Relaxed structures: Au2Cu3

In Au2Cu3, one Au atom in 12 was replaced by Ni, Ag or Pt. All runs used one cell of 30 atoms, in which the atoms and the lattice relaxed.

Au2Cu3 (P4/m), relaxed in r2SCAN:
{"group": "P4/m", "cell": {"a": 6.201, "c": 3.632}, "sites": [["Au", "4k", 0.1089, 0.6968, 0.5], ["Cu", "1a", 0, 0, 0], ["Cu", "1d", 0.5, 0.5, 0.5], ["Cu", "4j", 0.2133, 0.4051, 0]]}

Au2Cu3 (P4/m), relaxed in PBEsol:
{"group": "P4/m", "cell": {"a": 6.114, "c": 3.66}, "sites": [["Au", "4k", 0.1096, 0.6971, 0.5], ["Cu", "1a", 0, 0, 0], ["Cu", "1d", 0.5, 0.5, 0.5], ["Cu", "4j", 0.2107, 0.4047, 0]]}

Au2Cu3 (P4/m), relaxed in HISS:
{"group": "P4/m", "cell": {"a": 6.201, "c": 3.707}, "sites": [["Au", "4k", 0.1088, 0.6971, 0.5], ["Cu", "1a", 0, 0, 0], ["Cu", "1d", 0.5, 0.5, 0.5], ["Cu", "4j", 0.2078, 0.4035, 0]]}

Au2Cu3 (P4/m), relaxed in HSE06:
{"group": "P4/m", "cell": {"a": 6.163, "c": 3.76}, "sites": [["Au", "4k", 0.1103, 0.6971, 0.5], ["Cu", "1a", 0, 0, 0], ["Cu", "1d", 0.5, 0.5, 0.5], ["Cu", "4j", 0.2073, 0.4036, 0]]}

Ni substituting for Au in Au2Cu3 (P4/m), 1 in 12, relaxed in r2SCAN:
30
Lattice="6.1016 -0.0008 0 -0.0008 6.106 0 0 0 11.0442" pbc="T T T"
Cu 3.632 1.303 0.049
Cu 4.868 3.654 0.028
Cu 0.021 6.047 0.04
Cu 1.271 2.523 0.074
Cu 2.42 4.791 0.073
Au 1.831 0.584 1.841
Au 5.474 1.92 1.841
Cu 3.003 3.071 1.841
Ni 0.65 4.258 1.841
Au 4.324 5.422 1.841
Cu 3.632 1.303 3.632
Cu 1.271 2.523 3.607
Cu 2.42 4.791 3.608
Cu 0.021 6.047 3.642
Cu 4.868 3.654 3.654
Au 1.845 0.689 5.48
Au 5.42 1.843 5.498
Cu 3.05 3.055 5.488
Au 0.679 4.254 5.527
Au 4.237 5.426 5.489
Cu 6.098 0.006 7.363
Cu 3.624 1.284 7.363
Cu 1.291 2.46 7.363
Cu 4.803 3.632 7.363
Cu 2.476 4.824 7.363
Au 1.845 0.689 9.245
Au 5.42 1.843 9.228
Cu 3.05 3.055 9.238
Au 0.679 4.254 9.198
Au 4.237 5.426 9.236

Ni substituting for Au in Au2Cu3 (P4/m), 1 in 12, relaxed in PBEsol:
30
Lattice="6.0521 -0.0011 0 -0.0011 6.0539 0 0 0 11.0115" pbc="T T T"
Cu 3.604 1.281 0.046
Cu 4.83 3.623 0.028
Cu 0.019 6.003 0.038
Cu 1.254 2.496 0.069
Cu 2.402 4.758 0.068
Au 1.815 0.583 1.835
Au 5.427 1.898 1.835
Cu 2.98 3.042 1.835
Ni 0.643 4.223 1.835
Au 4.285 5.377 1.835
Cu 3.604 1.281 3.624
Cu 1.254 2.496 3.602
Cu 4.83 3.623 3.643
Cu 2.402 4.758 3.602
Cu 0.019 6.003 3.632
Au 1.83 0.679 5.466
Au 5.38 1.828 5.481
Cu 3.025 3.028 5.474
Au 0.671 4.219 5.51
Au 4.206 5.382 5.474
Cu 6.049 0.006 7.341
Cu 3.598 1.264 7.341
Cu 1.271 2.437 7.341
Cu 4.773 3.603 7.341
Cu 2.455 4.793 7.341
Au 1.83 0.679 9.216
Au 5.38 1.828 9.201
Cu 3.025 3.028 9.208
Au 0.671 4.219 9.172
Au 4.206 5.382 9.208

Ni substituting for Au in Au2Cu3 (P4/m), 1 in 12, relaxed in HISS:
30
Lattice="6.1452 -0.0018 0 -0.0018 6.1459 0 0 0 11.1129" pbc="T T T"
Cu 3.666 1.28 0.046
Cu 4.92 3.683 0.033
Cu 0.015 6.098 0.042
Cu 1.262 2.529 0.071
Cu 2.432 4.845 0.071
Au 1.84 0.594 1.852
Au 5.515 1.921 1.852
Cu 3.033 3.088 1.852
Ni 0.64 4.289 1.852
Au 4.342 5.462 1.852
Cu 1.262 2.529 3.633
Cu 2.432 4.845 3.633
Cu 3.666 1.28 3.659
Cu 4.92 3.683 3.671
Cu 0.015 6.098 3.662
Au 1.858 0.68 5.516
Au 5.47 1.856 5.529
Cu 3.071 3.073 5.523
Au 4.273 5.47 5.524
Au 0.675 4.283 5.556
Cu 6.143 0.005 7.409
Cu 3.661 1.268 7.409
Cu 1.274 2.468 7.409
Cu 4.863 3.664 7.409
Cu 2.485 4.881 7.409
Au 1.858 0.68 9.301
Au 5.47 1.856 9.288
Cu 3.071 3.073 9.294
Au 0.675 4.283 9.261
Au 4.273 5.47 9.294

Ni substituting for Au in Au2Cu3 (P4/m), 1 in 12, relaxed in HSE06:
30
Lattice="6.1465 -0.0022 0 -0.0022 6.1483 0 0 0 11.1403" pbc="T T T"
Cu 3.666 1.282 0.046
Cu 4.918 3.683 0.031
Cu 0.015 6.101 0.04
Cu 1.264 2.53 0.071
Cu 2.434 4.844 0.07
Au 1.84 0.592 1.857
Au 5.514 1.925 1.857
Cu 3.031 3.089 1.857
Ni 0.642 4.291 1.857
Au 4.347 5.462 1.857
Cu 1.264 2.53 3.643
Cu 2.434 4.844 3.643
Cu 3.666 1.282 3.667
Cu 4.918 3.683 3.683
Cu 0.015 6.101 3.673
Au 1.858 0.684 5.531
Au 5.467 1.856 5.545
Cu 3.072 3.074 5.538
Au 4.272 5.469 5.538
Au 0.677 4.285 5.57
Cu 6.144 0.004 7.427
Cu 3.659 1.27 7.427
Cu 1.276 2.471 7.427
Cu 4.862 3.664 7.427
Cu 2.485 4.88 7.427
Au 1.858 0.684 9.323
Au 5.467 1.856 9.309
Cu 3.072 3.074 9.316
Au 0.677 4.285 9.284
Au 4.272 5.469 9.315

Ag substituting for Au in Au2Cu3 (P4/m), 1 in 12, relaxed in r2SCAN:
30
Lattice="6.2053 -0.0036 0 -0.0036 6.2093 0 0 0 10.8633" pbc="T T T"
Cu 3.695 1.317 0.001
Cu 1.335 2.507 0.005
Cu 2.518 4.885 0.004
Au 1.876 0.663 1.811
Au 5.541 1.889 1.811
Cu 3.112 3.101 1.811
Ag 0.662 4.332 1.811
Au 4.327 5.524 1.811
Cu 6.198 0.013 3.623
Cu 3.695 1.317 3.62
Cu 1.335 2.507 3.616
Cu 4.866 3.686 3.627
Cu 2.518 4.885 3.617
Au 1.881 0.671 5.437
Au 5.53 1.882 5.44
Cu 3.096 3.102 5.434
Au 0.671 4.326 5.401
Au 4.322 5.535 5.44
Cu 3.686 1.33 7.242
Cu 1.314 2.524 7.242
Cu 4.883 3.698 7.242
Cu 2.498 4.874 7.242
Cu 0.006 6.196 7.242
Au 1.881 0.671 9.048
Au 5.53 1.882 9.044
Au 4.322 5.535 9.045
Cu 3.096 3.102 9.051
Au 0.671 4.326 9.084
Cu 6.198 0.013 10.861
Cu 4.866 3.686 10.857

Ag substituting for Au in Au2Cu3 (P4/m), 1 in 12, relaxed in PBEsol:
30
Lattice="6.1141 -0.0027 0 -0.0027 6.1175 0 0 0 10.9609" pbc="T T T"
Cu 6.109 0.008 0
Cu 3.642 1.283 0.002
Cu 1.297 2.471 0.005
Cu 2.477 4.83 0.004
Au 1.847 0.661 1.827
Au 5.453 1.859 1.827
Cu 3.064 3.056 1.827
Ag 0.659 4.268 1.827
Au 4.264 5.439 1.827
Cu 1.297 2.471 3.649
Cu 2.477 4.83 3.65
Cu 6.109 0.008 3.654
Cu 3.642 1.283 3.651
Cu 4.815 3.635 3.656
Au 1.852 0.667 5.483
Au 5.444 1.853 5.485
Cu 3.053 3.057 5.481
Au 0.667 4.264 5.459
Au 4.261 5.448 5.485
Cu 3.636 1.292 7.307
Cu 1.281 2.481 7.307
Cu 4.827 3.645 7.307
Cu 2.465 4.82 7.307
Cu 0.004 6.11 7.307
Au 1.852 0.667 9.131
Au 5.444 1.853 9.13
Cu 3.053 3.057 9.134
Au 4.261 5.448 9.129
Au 0.667 4.264 9.155
Cu 4.815 3.635 10.958

Ag substituting for Au in Au2Cu3 (P4/m), 1 in 12, relaxed in HISS:
30
Lattice="6.2099 -0.0035 0 -0.0035 6.2113 0 0 0 11.0905" pbc="T T T"
Au 1.875 0.678 1.848
Au 5.541 1.879 1.848
Cu 3.121 3.101 1.848
Ag 0.666 4.335 1.848
Au 4.321 5.525 1.848
Cu 6.202 0.01 3.7
Cu 3.704 1.286 3.698
Cu 1.3 2.499 3.7
Cu 4.902 3.695 3.702
Cu 2.512 4.924 3.7
Cu 3.099 3.103 5.548
Au 0.672 4.33 5.525
Au 1.881 0.67 5.552
Au 5.533 1.881 5.551
Au 4.33 5.536 5.553
Cu 3.7 1.293 7.394
Cu 1.285 2.513 7.394
Cu 4.919 3.706 7.394
Cu 2.498 4.908 7.394
Cu 0.004 6.206 7.394
Au 1.881 0.67 9.235
Au 5.533 1.881 9.237
Cu 3.099 3.103 9.24
Au 4.33 5.536 9.234
Au 0.672 4.33 9.263
Cu 6.202 0.01 11.087
Cu 3.704 1.286 11.089
Cu 1.3 2.499 11.087
Cu 4.902 3.695 11.085
Cu 2.512 4.924 11.088

Ag substituting for Au in Au2Cu3 (P4/m), 1 in 12, relaxed in HSE06:
30
Lattice="6.2142 -0.0039 0 -0.0039 6.2172 0 0 0 11.0988" pbc="T T T"
Cu 3.706 1.289 -0.001
Au 1.876 0.677 1.85
Au 5.544 1.882 1.85
Cu 3.121 3.104 1.85
Ag 0.667 4.339 1.85
Au 4.326 5.528 1.85
Cu 6.207 0.01 3.703
Cu 3.706 1.289 3.7
Cu 1.304 2.503 3.701
Cu 4.903 3.697 3.705
Cu 2.514 4.925 3.701
Au 0.674 4.333 5.527
Au 1.883 0.673 5.556
Au 5.535 1.883 5.555
Cu 3.101 3.106 5.552
Au 4.332 5.539 5.557
Cu 3.701 1.297 7.399
Cu 1.288 2.517 7.399
Cu 4.92 3.708 7.399
Cu 2.5 4.91 7.399
Cu 0.004 6.211 7.399
Au 1.883 0.673 9.243
Au 5.535 1.883 9.243
Cu 3.101 3.106 9.247
Au 4.332 5.539 9.241
Au 0.674 4.333 9.271
Cu 6.207 0.01 11.095
Cu 1.304 2.503 11.097
Cu 4.903 3.697 11.094
Cu 2.514 4.925 11.097

Pt substituting for Au in Au2Cu3 (P4/m), 1 in 12, relaxed in r2SCAN:
30
Lattice="6.1456 0.0023 0 0.0023 6.1514 0 0 0 11.0128" pbc="T T T"
Cu 3.655 1.316 0.016
Cu 1.292 2.509 0.022
Cu 4.875 3.674 0.017
Cu 2.471 4.835 0.023
Cu 0.013 6.125 0.015
Au 1.861 0.649 1.835
Au 5.478 1.882 1.835
Cu 3.048 3.085 1.835
Pt 0.669 4.285 1.835
Au 4.302 5.485 1.835
Cu 1.292 2.509 3.649
Cu 2.471 4.835 3.648
Cu 3.655 1.316 3.655
Cu 4.875 3.674 3.654
Cu 0.013 6.125 3.656
Au 1.861 0.684 5.491
Au 5.469 1.862 5.494
Cu 3.078 3.078 5.494
Au 0.68 4.287 5.521
Au 4.278 5.472 5.49
Cu 6.138 0.008 7.342
Cu 3.658 1.301 7.342
Cu 1.311 2.486 7.342
Cu 4.84 3.658 7.342
Cu 2.498 4.856 7.342
Au 1.861 0.684 9.193
Au 5.469 1.862 9.19
Cu 3.078 3.078 9.189
Au 0.68 4.287 9.163
Au 4.278 5.472 9.194

Pt substituting for Au in Au2Cu3 (P4/m), 1 in 12, relaxed in PBEsol:
30
Lattice="6.0877 0.0014 0 0.0014 6.0915 0 0 0 11.0046" pbc="T T T"
Cu 3.623 1.29 0.015
Cu 1.271 2.481 0.021
Cu 4.834 3.638 0.016
Cu 2.447 4.799 0.022
Cu 0.011 6.07 0.015
Au 1.843 0.645 1.834
Au 5.426 1.861 1.834
Cu 3.022 3.053 1.834
Pt 0.663 4.245 1.834
Au 4.26 5.429 1.834
Cu 1.271 2.481 3.647
Cu 2.447 4.799 3.646
Cu 3.623 1.29 3.653
Cu 4.834 3.638 3.653
Cu 0.011 6.07 3.653
Au 1.843 0.675 5.488
Au 5.418 1.843 5.491
Cu 3.048 3.047 5.491
Au 0.672 4.246 5.512
Au 4.239 5.42 5.487
Cu 6.082 0.005 7.336
Cu 3.625 1.278 7.336
Cu 1.285 2.46 7.336
Cu 4.805 3.625 7.336
Cu 2.469 4.818 7.336
Au 1.843 0.675 9.185
Au 5.418 1.843 9.182
Cu 3.048 3.047 9.182
Au 0.672 4.246 9.16
Au 4.239 5.42 9.186

Pt substituting for Au in Au2Cu3 (P4/m), 1 in 12, relaxed in HISS:
30
Lattice="6.1715 0.0024 0 0.0024 6.1774 0 0 0 11.131" pbc="T T T"
Cu 3.68 1.29 0.017
Cu 1.273 2.515 0.027
Cu 4.924 3.698 0.02
Cu 2.472 4.881 0.027
Cu 0.013 6.153 0.019
Au 1.867 0.647 1.855
Au 5.506 1.89 1.855
Cu 3.061 3.098 1.855
Pt 0.667 4.306 1.855
Au 4.322 5.512 1.855
Cu 3.68 1.29 3.693
Cu 1.273 2.515 3.684
Cu 4.924 3.698 3.691
Cu 2.472 4.881 3.684
Cu 0.013 6.153 3.691
Au 1.867 0.68 5.548
Au 4.298 5.502 5.549
Au 5.498 1.869 5.552
Cu 3.09 3.091 5.554
Au 0.676 4.307 5.575
Cu 6.165 0.006 7.421
Cu 3.682 1.279 7.421
Cu 1.285 2.488 7.421
Cu 4.889 3.682 7.421
Cu 2.496 4.905 7.421
Au 1.867 0.68 9.293
Au 5.498 1.869 9.289
Cu 3.09 3.091 9.287
Au 0.676 4.307 9.266
Au 4.298 5.502 9.293

Pt substituting for Au in Au2Cu3 (P4/m), 1 in 12, relaxed in HSE06:
30
Lattice="6.1767 0.0033 0 0.0033 6.1857 0 0 0 11.1394" pbc="T T T"
Cu 3.682 1.295 0.017
Cu 1.278 2.518 0.026
Cu 4.925 3.703 0.019
Cu 2.476 4.886 0.026
Cu 0.014 6.162 0.018
Au 1.869 0.649 1.857
Au 5.51 1.894 1.857
Cu 3.064 3.103 1.857
Pt 0.67 4.311 1.857
Au 4.328 5.519 1.857
Cu 3.682 1.295 3.696
Cu 1.278 2.518 3.687
Cu 4.925 3.703 3.694
Cu 2.476 4.886 3.687
Cu 0.014 6.162 3.695
Au 1.869 0.683 5.553
Au 5.501 1.872 5.556
Cu 3.094 3.095 5.558
Au 0.679 4.313 5.579
Au 4.302 5.508 5.553
Cu 6.17 0.007 7.426
Cu 3.684 1.285 7.426
Cu 1.289 2.493 7.426
Cu 4.892 3.687 7.426
Cu 2.5 4.908 7.426
Au 1.869 0.683 9.299
Au 5.501 1.872 9.296
Cu 3.094 3.095 9.294
Au 0.679 4.313 9.273
Au 4.302 5.508 9.299
